Relaxed structures: TaMoS2Se2

In TaMoS2Se2, every Mo atom was replaced by Ti, V, W or Re. Each began in the structure of TaMoS2Se2, and the atoms and the lattice relaxed within its symmetry.

TaTiS2Se2 (P3m1), relaxed in PBE+D3(BJ) (GPAW):
{"group": "P3m1", "cell": {"a": 3.367, "c": 12.21}, "sites": [["S", "1a", 0, 0, 0.3794], ["S", "1c", "2/3", "1/3", 0.8747], ["Se", "1a", 0, 0, 0.1135], ["Se", "1c", "2/3", "1/3", 0.6194], ["Ta", "1c", "2/3", "1/3", 0.255], ["Ti", "1a", 0, 0, 0.758]]}

TaReS2Se2 (P3m1), spin-polarized, unstable to distortion according to a learned potential, relaxed in PBE+D3(BJ) (GPAW):
{"group": "P3m1", "cell": {"a": 3.315, "c": 11.963}, "sites": [["Re", "1a", 0, 0, 0.7532], ["S", "1a", 0, 0, 0.3873], ["S", "1c", "2/3", "1/3", 0.8728], ["Se", "1a", 0, 0, 0.1133], ["Se", "1c", "2/3", "1/3", 0.6153], ["Ta", "1c", "2/3", "1/3", 0.258]]}

TaVS2Se2 (P3m1), held on the lattice of TaMoS2Se2, spin-polarized, relaxed in PBE+D3(BJ) (GPAW):
{"group": "P3m1", "cell": {"a": 3.29, "c": 12.307}, "sites": [["S", "1a", 0, 0, 0.3811], ["S", "1c", "2/3", "1/3", 0.8708], ["Se", "1a", 0, 0, 0.1127], ["Se", "1c", "2/3", "1/3", 0.6234], ["Ta", "1c", "2/3", "1/3", 0.2551], ["V", "1a", 0, 0, 0.757]]}
